Relaxed structures: Ge2BiGaTe5

The amount of Br in Ge2BiGaTe5 was varied, by putting it in place of one Te atom (site 4 of 5) in cells of 36 and 9 atoms. In each cell the atoms and the lattice relaxed.

Ge2BiGaTe5 (P3m1), relaxed in r2SCAN+rVV10 (VASP):
{"group": "P3m1", "cell": {"a": 4.16, "c": 17.454}, "sites": [["Bi", "1c", "2/3", "1/3", 0.8951], ["Ga", "1b", "1/3", "2/3", 0.1209], ["Ge", "1a", 0, 0, 0.3261], ["Ge", "1a", 0, 0, 0.663], ["Te", "1a", 0, 0, 0.0176], ["Te", "1b", "1/3", "2/3", 0.4081], ["Te", "1b", "1/3", "2/3", 0.7871], ["Te", "1c", "2/3", "1/3", 0.2012], ["Te", "1c", "2/3", "1/3", 0.581]]}

Ge2BiGaTe5 (P3m1), relaxed in rev-vdW-DF2 (Quantum ESPRESSO):
{"group": "P3m1", "cell": {"a": 4.196, "c": 17.186}, "sites": [["Bi", "1c", "2/3", "1/3", 0.8938], ["Ga", "1b", "1/3", "2/3", 0.1228], ["Ge", "1a", 0, 0, 0.33], ["Ge", "1a", 0, 0, 0.6595], ["Te", "1a", 0, 0, 0.016], ["Te", "1b", "1/3", "2/3", 0.4146], ["Te", "1b", "1/3", "2/3", 0.7826], ["Te", "1c", "2/3", "1/3", 0.206], ["Te", "1c", "2/3", "1/3", 0.5748]]}

Ge2BiGaTe5 (P3m1), relaxed in LDA (CP2K):
{"group": "P3m1", "cell": {"a": 4.132, "c": 16.839}, "sites": [["Bi", "1c", "2/3", "1/3", 0.8933], ["Ga", "1b", "1/3", "2/3", 0.1225], ["Ge", "1a", 0, 0, 0.3289], ["Ge", "1a", 0, 0, 0.6607], ["Te", "1a", 0, 0, 0.0177], ["Te", "1b", "1/3", "2/3", 0.4145], ["Te", "1b", "1/3", "2/3", 0.7805], ["Te", "1c", "2/3", "1/3", 0.2071], ["Te", "1c", "2/3", "1/3", 0.5749]]}

Br substituting for Te (site 4 of 5) in Ge2BiGaTe5 (P3m1), 5% Br, relaxed in r2SCAN+rVV10 (VASP):
{"group": "P3m1", "cell": {"a": 8.278, "c": 17.727}, "sites": [["Bi", "1c", "2/3", "1/3", 0.8919], ["Bi", "3d", 0.1666, 0.3332, 0.8994], ["Br", "1a", 0, 0, 0.7836], ["Ga", "1a", 0, 0, 0.1164], ["Ga", "3d", 0.5046, 0.0092, 0.1251], ["Ge", "1b", "1/3", "2/3", 0.324], ["Ge", "1b", "1/3", "2/3", 0.6621], ["Ge", "3d", 0.3315, 0.1658, 0.328], ["Ge", "3d", 0.3396, 0.1698, 0.6623], ["Te", "1a", 0, 0, 0.4107], ["Te", "1b", "1/3", "2/3", 0.0044], ["Te", "1c", "2/3", "1/3", 0.2066], ["Te", "1c", "2/3", "1/3", 0.5779], ["Te", "3d", 0.0023, 0.5011, 0.7881], ["Te", "3d", 0.0031, 0.5016, 0.4075], ["Te", "3d", 0.1657, 0.3314, 0.199], ["Te", "3d", 0.1667, 0.3335, 0.5818], ["Te", "3d", 0.3351, 0.1676, 0.0163]]}

Br substituting for Te (site 4 of 5) in Ge2BiGaTe5 (P3m1), 5% Br, relaxed in rev-vdW-DF2 (Quantum ESPRESSO):
{"group": "P3m1", "cell": {"a": 8.348, "c": 17.477}, "sites": [["Bi", "1c", "2/3", "1/3", 0.8909], ["Bi", "3d", 0.167, 0.334, 0.8977], ["Br", "1a", 0, 0, 0.7809], ["Ga", "1a", 0, 0, 0.1197], ["Ga", "3d", 0.5039, 0.0077, 0.1259], ["Ge", "1b", "1/3", "2/3", 0.328], ["Ge", "1b", "1/3", "2/3", 0.6586], ["Ge", "3d", 0.332, 0.166, 0.3311], ["Ge", "3d", 0.3389, 0.1694, 0.6596], ["Te", "1a", 0, 0, 0.416], ["Te", "1b", "1/3", "2/3", 0.0046], ["Te", "1c", "2/3", "1/3", 0.21], ["Te", "1c", "2/3", "1/3", 0.5736], ["Te", "3d", 0.0025, 0.5012, 0.7836], ["Te", "3d", 0.0028, 0.5014, 0.4136], ["Te", "3d", 0.1658, 0.3317, 0.2039], ["Te", "3d", 0.1665, 0.333, 0.5762], ["Te", "3d", 0.3348, 0.1674, 0.0142]]}

Br substituting for Te (site 4 of 5) in Ge2BiGaTe5 (P3m1), 5% Br, relaxed in LDA (CP2K):
{"group": "P3m1", "cell": {"a": 8.215, "c": 17.114}, "sites": [["Bi", "1c", "2/3", "1/3", 0.8904], ["Bi", "3d", 0.166, 0.332, 0.8975], ["Br", "1a", 0, 0, 0.7757], ["Ga", "1a", 0, 0, 0.1195], ["Ga", "3d", 0.5034, 0.0067, 0.1254], ["Ge", "1b", "1/3", "2/3", 0.3267], ["Ge", "1b", "1/3", "2/3", 0.6597], ["Ge", "3d", 0.3321, 0.166, 0.3299], ["Ge", "3d", 0.3384, 0.1692, 0.6614], ["Te", "1a", 0, 0, 0.4156], ["Te", "1b", "1/3", "2/3", 0.0059], ["Te", "1c", "2/3", "1/3", 0.21], ["Te", "1c", "2/3", "1/3", 0.5744], ["Te", "3d", 0.0027, 0.5014, 0.7819], ["Te", "3d", 0.0029, 0.5014, 0.4132], ["Te", "3d", 0.1661, 0.3322, 0.2047], ["Te", "3d", 0.1663, 0.3326, 0.5767], ["Te", "3d", 0.3351, 0.1676, 0.0166]]}

Br substituting for Te (site 4 of 5) in Ge2BiGaTe5 (P3m1), 20% Br, relaxed in r2SCAN+rVV10 (VASP):
9
Lattice="3.5649 2.0582 0 -3.5649 2.0582 0 0 0 18.2176" pbc="T T T"
Te 0 0 0.134
Ga -1.188 2.058 2.299
Te 1.188 2.058 3.656
Ge 0 0 5.973
Te -1.188 2.058 7.416
Te 1.188 2.058 10.516
Ge 0 0 11.974
Br -1.188 2.058 14.42
Bi 1.188 2.058 16.482

Br substituting for Te (site 4 of 5) in Ge2BiGaTe5 (P3m1), 20% Br, relaxed in rev-vdW-DF2 (Quantum ESPRESSO):
9
Lattice="3.595 2.0756 0 -3.595 2.0756 0 0 0 17.9506" pbc="T T T"
Te 0 0 0.108
Ga -1.198 2.076 2.281
Te 1.198 2.076 3.679
Ge 0 0 5.935
Te -1.198 2.076 7.399
Te 1.198 2.076 10.306
Ge 0 0 11.779
Br -1.198 2.076 14.12
Bi 1.198 2.076 16.194

Br substituting for Te (site 4 of 5) in Ge2BiGaTe5 (P3m1), 20% Br, relaxed in LDA (CP2K):
9
Lattice="3.5374 2.0423 0 -3.5374 2.0423 0 0 0 17.4632" pbc="T T T"
Te 0 0 0.137
Ga -1.179 2.042 2.202
Te 1.179 2.042 3.578
Ge 0 0 5.76
Te -1.179 2.042 7.206
Te 1.179 2.042 10.057
Ge 0 0 11.517
Br -1.179 2.042 13.653
Bi 1.179 2.042 15.744
